Relaxed structures: W3Ge2Si4

Films of W3Ge2Si4 with (001) faces were cut to different thicknesses. Each has the bulk's composition, and bare surfaces. Indices refer to the conventional cell of the ordered crystal (C2/m). On the tetragonal axes of the simpler crystal in which Si and Ge aren't told apart, (001) is of the type {114}. The in-plane lattice was held at the bulk's, and all atoms relaxed.

W3Ge2Si4 (C2/m), relaxed in PBEsol (VASP):
{"group": "C2/m", "cell": {"a": 12.136, "b": 4.582, "c": 4.579, "beta": 100.85}, "sites": [["Ge", "4i", 0.2217, 0, 0.6144], ["Si", "4i", 0.0527, 0.5, 0.279], ["Si", "4i", 0.1095, 0, 0.0514], ["W", "2c", 0, 0, 0.5], ["W", "4i", 0.1638, 0.5, 0.8381]]}

The (001) surface of W3Ge2Si4 (C2/m), 4.5 Å film, relaxed in PBEsol (VASP):
9
Lattice="4.5815 0 0 -2.2908 6.068 0 0 0 17.0313" pbc="T T F"
Si 0 5.675 6.788
Ge 0 2.734 6.933
Si 2.291 4.327 7.377
W 2.291 1.874 7.806
W 0 0.431 8.516
W 0 5.056 9.225
Si 0 2.604 9.655
Ge 2.291 4.197 10.098
Si 2.291 1.255 10.244

The (001) surface of W3Ge2Si4 (C2/m), 9.0 Å film, relaxed in PBEsol (VASP):
18
Lattice="4.5815 0 0 -2.2908 6.068 0 0 0 21.525" pbc="T T F"
Si 2.291 4.553 6.685
W 2.291 2.098 7.167
Si 0 5.678 7.496
Ge 0 3.023 7.721
W 0 0.401 8.524
Ge 2.291 3.869 9.085
Si 2.291 1.27 9.53
W 0 4.812 9.996
Si 0 2.143 10.496
Si 2.291 5.65 11.029
W 2.291 2.981 11.529
Si 2.291 0.455 11.995
Ge 0 3.924 12.441
W 0 1.324 13.001
Ge 2.291 4.77 13.804
Si 2.291 2.115 14.029
W 0 5.695 14.358
Si 0 3.24 14.84

The (001) surface of W3Ge2Si4 (C2/m), 13.5 Å film, relaxed in PBEsol (VASP):
27
Lattice="4.5815 0 0 -2.2908 6.068 0 0 0 26.0188" pbc="T T F"
Si 2.291 4.541 6.669
W 2.291 2.081 7.17
Si 0 5.65 7.512
Ge 0 3.014 7.714
W 0 0.393 8.499
Ge 2.291 3.864 9.068
Si 2.291 1.251 9.523
W 0 4.796 10.024
Si 0 2.152 10.478
Si 2.291 5.655 10.979
W 2.291 2.979 11.502
Si 2.291 0.452 12.006
Ge 0 3.882 12.489
W 0 1.294 13.009
Ge 2.291 4.773 13.53
Si 2.291 2.136 14.013
W 0 5.677 14.516
Si 0 3.001 15.04
Si 0 0.435 15.54
W 2.291 3.86 15.994
Si 2.291 1.337 16.495
Ge 0 4.792 16.951
W 0 2.195 17.52
Ge 2.291 5.642 18.305
Si 2.291 3.005 18.507
W 2.291 0.506 18.849
Si 0 4.115 19.35

The (001) surface of W3Ge2Si4 (C2/m), 18.0 Å film, relaxed in PBEsol (VASP):
36
Lattice="4.5815 0 0 -2.2908 6.068 0 0 0 30.5125" pbc="T T F"
Si 2.291 4.533 6.661
W 2.291 2.073 7.168
Si 0 5.643 7.505
Ge 0 3.009 7.706
W 0 0.387 8.497
Ge 2.291 3.858 9.062
Si 2.291 1.244 9.52
W 0 4.792 10.021
Si 0 2.147 10.469
Si 2.291 5.65 10.97
W 2.291 2.971 11.503
Si 2.291 0.443 12.004
Ge 0 3.877 12.482
W 0 1.289 13.001
Ge 2.291 4.766 13.517
Si 2.291 2.12 14.003
W 0 5.66 14.53
Si 0 3.009 15.023
Si 0 0.441 15.489
W 2.291 3.858 15.983
Si 2.291 1.33 16.509
Ge 0 4.752 16.996
W 0 2.161 17.512
Ge 2.291 5.641 18.031
Si 2.291 3.007 18.508
W 2.291 0.479 19.01
Si 0 3.868 19.543
Si 0 1.303 20.043
W 2.291 4.726 20.492
Si 2.291 2.206 20.992
Ge 0 5.66 21.451
W 0 3.063 22.016
Ge 0 0.441 22.806
Si 2.291 3.875 23.007
W 2.291 1.377 23.344
Si 0 4.985 23.851
